Relaxed structures: ScAu2Zn

In ScAu2Zn, every Au atom was replaced by Cu or Ag. Each began in the structure of ScAu2Zn, and the atoms and the lattice relaxed within its symmetry.

ScAu2Zn (Fm-3m), relaxed in optB88-vdW (VASP):
{"group": "Fm-3m", "cell": {"a": 6.575}, "sites": [["Au", "8c", 0.25, 0.25, 0.25], ["Sc", "4a", 0, 0, 0], ["Zn", "4b", 0, 0, 0.5]]}

ScAu2Zn (Fm-3m), relaxed in r2SCAN+D3(BJ)-ATM+SOC (our DFT code):
{"group": "Fm-3m", "cell": {"a": 6.49}, "sites": [["Au", "8c", 0.25, 0.25, 0.25], ["Sc", "4a", 0, 0, 0], ["Zn", "4b", 0, 0, 0.5]]}

ScAu2Zn (Fm-3m), relaxed in TM (VASP):
{"group": "Fm-3m", "cell": {"a": 6.485}, "sites": [["Au", "8c", 0.25, 0.25, 0.25], ["Sc", "4a", 0, 0, 0], ["Zn", "4b", 0, 0, 0.5]]}

ScAu2Zn (Fm-3m), relaxed in HISS (our DFT code):
{"group": "Fm-3m", "cell": {"a": 6.543}, "sites": [["Au", "8c", 0.25, 0.25, 0.25], ["Sc", "4a", 0, 0, 0], ["Zn", "4b", 0, 0, 0.5]]}

ScCu2Zn (Fm-3m), relaxed in optB88-vdW (VASP):
{"group": "Fm-3m", "cell": {"a": 6.185}, "sites": [["Cu", "8c", 0.25, 0.25, 0.25], ["Sc", "4a", 0, 0, 0], ["Zn", "4b", 0, 0, 0.5]]}

ScCu2Zn (Fm-3m), relaxed in r2SCAN+D3(BJ)-ATM+SOC (our DFT code):
{"group": "Fm-3m", "cell": {"a": 6.101}, "sites": [["Cu", "8c", 0.25, 0.25, 0.25], ["Sc", "4a", 0, 0, 0], ["Zn", "4b", 0, 0, 0.5]]}

ScCu2Zn (Fm-3m), relaxed in TM (VASP):
{"group": "Fm-3m", "cell": {"a": 6.1}, "sites": [["Cu", "8c", 0.25, 0.25, 0.25], ["Sc", "4a", 0, 0, 0], ["Zn", "4b", 0, 0, 0.5]]}

ScCu2Zn (Fm-3m), relaxed in HSE06 (our DFT code):
{"group": "Fm-3m", "cell": {"a": 6.208}, "sites": [["Cu", "8c", 0.25, 0.25, 0.25], ["Sc", "4a", 0, 0, 0], ["Zn", "4b", 0, 0, 0.5]]}

ScCu2Zn (Fm-3m), relaxed in HISS (our DFT code):
{"group": "Fm-3m", "cell": {"a": 6.196}, "sites": [["Cu", "8c", 0.25, 0.25, 0.25], ["Sc", "4a", 0, 0, 0], ["Zn", "4b", 0, 0, 0.5]]}

ScAg2Zn (Fm-3m), unstable to distortion according to a learned potential, relaxed in optB88-vdW (VASP):
{"group": "Fm-3m", "cell": {"a": 6.567}, "sites": [["Ag", "8c", 0.25, 0.25, 0.25], ["Sc", "4a", 0, 0, 0], ["Zn", "4b", 0, 0, 0.5]]}

ScAg2Zn (Fm-3m), unstable to distortion according to a learned potential, relaxed in r2SCAN+D3(BJ)-ATM+SOC (our DFT code):
{"group": "Fm-3m", "cell": {"a": 6.5}, "sites": [["Ag", "8c", 0.25, 0.25, 0.25], ["Sc", "4a", 0, 0, 0], ["Zn", "4b", 0, 0, 0.5]]}

ScAg2Zn (Fm-3m), unstable to distortion according to a learned potential, relaxed in TM (VASP):
{"group": "Fm-3m", "cell": {"a": 6.487}, "sites": [["Ag", "8c", 0.25, 0.25, 0.25], ["Sc", "4a", 0, 0, 0], ["Zn", "4b", 0, 0, 0.5]]}

ScAg2Zn (Fm-3m), unstable to distortion according to a learned potential, relaxed in HSE06 (our DFT code):
{"group": "Fm-3m", "cell": {"a": 6.583}, "sites": [["Ag", "8c", 0.25, 0.25, 0.25], ["Sc", "4a", 0, 0, 0], ["Zn", "4b", 0, 0, 0.5]]}

ScAg2Zn (Fm-3m), unstable to distortion according to a learned potential, relaxed in HISS (our DFT code):
{"group": "Fm-3m", "cell": {"a": 6.576}, "sites": [["Ag", "8c", 0.25, 0.25, 0.25], ["Sc", "4a", 0, 0, 0], ["Zn", "4b", 0, 0, 0.5]]}

ScCu2Zn (Fm-3m), held on the lattice of ScAu2Zn, relaxed in r2SCAN (our DFT code):
{"group": "Fm-3m", "cell": {"a": 6.527}, "sites": [["Cu", "8c", 0.25, 0.25, 0.25], ["Sc", "4a", 0, 0, 0], ["Zn", "4b", 0, 0, 0.5]]}

ScCu2Zn (Fm-3m), held on the lattice of ScAu2Zn, relaxed in PBEsol (our DFT code):
{"group": "Fm-3m", "cell": {"a": 6.475}, "sites": [["Cu", "8c", 0.25, 0.25, 0.25], ["Sc", "4a", 0, 0, 0], ["Zn", "4b", 0, 0, 0.5]]}

ScCu2Zn (Fm-3m), held on the lattice of ScAu2Zn, relaxed in optB88-vdW (VASP):
{"group": "Fm-3m", "cell": {"a": 6.575}, "sites": [["Cu", "8c", 0.25, 0.25, 0.25], ["Sc", "4a", 0, 0, 0], ["Zn", "4b", 0, 0, 0.5]]}

ScCu2Zn (Fm-3m), held on the lattice of ScAu2Zn, relaxed in r2SCAN+D3(BJ)-ATM+SOC (our DFT code):
{"group": "Fm-3m", "cell": {"a": 6.49}, "sites": [["Cu", "8c", 0.25, 0.25, 0.25], ["Sc", "4a", 0, 0, 0], ["Zn", "4b", 0, 0, 0.5]]}

ScCu2Zn (Fm-3m), held on the lattice of ScAu2Zn, relaxed in TM (VASP):
{"group": "Fm-3m", "cell": {"a": 6.484}, "sites": [["Cu", "8c", 0.25, 0.25, 0.25], ["Sc", "4a", 0, 0, 0], ["Zn", "4b", 0, 0, 0.5]]}

ScCu2Zn (Fm-3m), held on the lattice of ScAu2Zn, relaxed in HSE06 (our DFT code):
{"group": "Fm-3m", "cell": {"a": 6.554}, "sites": [["Cu", "8c", 0.25, 0.25, 0.25], ["Sc", "4a", 0, 0, 0], ["Zn", "4b", 0, 0, 0.5]]}

ScCu2Zn (Fm-3m), held on the lattice of ScAu2Zn, relaxed in HISS (our DFT code):
{"group": "Fm-3m", "cell": {"a": 6.543}, "sites": [["Cu", "8c", 0.25, 0.25, 0.25], ["Sc", "4a", 0, 0, 0], ["Zn", "4b", 0, 0, 0.5]]}
